Relaxed structures: SnGeSe2

A uniaxial stress strained SnGeSe2 along [1-100]. Positive strain is tensile. Indices refer to the conventional cell of the ordered crystal (R-3m). On the cubic axes of the simpler crystal in which Ge and Sn aren't told apart, [1-100] is of the type <211>. The atoms and the rest of the lattice relaxed, so that the only stress is the imposed one.

SnGeSe2 (R-3m), -0.75% uniaxial strain along [1-100], relaxed in PBE (VASP):
{"group": "C2/m", "cell": {"a": 7.118, "b": 4.146, "c": 7.218, "beta": 109.39}, "sites": [["Ge", "2d", 0, 0.5, 0.5], ["Se", "4i", 0.2442, 0, 0.7322], ["Sn", "2a", 0, 0, 0]]}

SnGeSe2 (R-3m), +0.75% uniaxial strain along [1-100], relaxed in PBE (VASP):
{"group": "C2/m", "cell": {"a": 7.225, "b": 4.135, "c": 7.179, "beta": 109.41}, "sites": [["Ge", "2d", 0, 0.5, 0.5], ["Se", "4i", 0.244, 0, 0.7324], ["Sn", "2a", 0, 0, 0]]}

SnGeSe2 (R-3m), +1.5% uniaxial strain along [1-100], relaxed in PBE (VASP):
{"group": "C2/m", "cell": {"a": 7.279, "b": 4.129, "c": 7.161, "beta": 109.44}, "sites": [["Ge", "2d", 0, 0.5, 0.5], ["Se", "4i", 0.244, 0, 0.7325], ["Sn", "2a", 0, 0, 0]]}

SnGeSe2 (R-3m), +1.5% uniaxial strain along [1-100], other dimensions held, relaxed in PBE (VASP):
{"group": "C2/m", "cell": {"a": 7.279, "b": 4.141, "c": 7.21, "beta": 109.66}, "sites": [["Ge", "2d", 0, 0.5, 0.5], ["Se", "4i", 0.244, 0, 0.7325], ["Sn", "2a", 0, 0, 0]]}
